Crystal record: YGa2N3 (P-3m1)

This crystal was derived from YSc2N3 (P-3m1; itself made from ScN by substitution) by replacing Sc by Ga.

Structure relaxed by PBEsol in the program VASP. Also run on that structure: all-electron PBE (FLEUR). Relaxed separately: the machine-learned potential MACE-MPA-0.

Computing times, on virtual CPUs of a shared server
Method | k-points | One run
PBEsol (VASP) | 14×14×5 | not given
PBE (FLEUR) | 14×14×5 | 4.9 min on 1 CPU
MACE-MPA-0 | n/a | under 1 s on 1 CPU
One run is the wall time to compute the 6-atom cell from scratch, at fixed geometry with those k-points, plus any analysis of its bands, orbitals and charges, which differs between methods.

A machine-learned potential finds that this structure, once disturbed, distorts and gains at least 58 meV per atom.

Property | Method and value
Band gap (eV) | PBEsol gives 1.09, PBE gives 1.18
Formation energy (eV/atom) | PBEsol gives −0.638, MACE-MPA-0 gives −0.489
Volume per atom (Å³) | PBEsol gives 11.04, MACE-MPA-0 gives 11.35
Bulk modulus (GPa) | MACE-MPA-0 gives 164
Harmonic-mean electron mass (m_e) | PBEsol gives 0.299, PBE gives 0.307

In PBEsol the gap is indirect; the valence edge is mainly N p; the conduction edge is mainly Y d and Ga s.

At 0 K, MACE-MPA-0 finds it unstable, with imaginary vibration at the zone centre (down to 148i cm⁻¹).

The crystal is trigonal (P-3m1). Its primitive cell in fractional coordinates:
a, b, c = 3.181, 3.181, 7.556 Å; α, β, γ = 90°, 90°, 120°
N 0 0 0
N 0.6667 0.3333 0.3122
N 0.3333 0.6667 0.6878
Ga 0.6667 0.3333 0.8409
Ga 0.3333 0.6667 0.1591
Y 0 0 0.5

Y has 6 N at 2.32 Å; Ga has 6 N at 2.17 to 2.20 Å.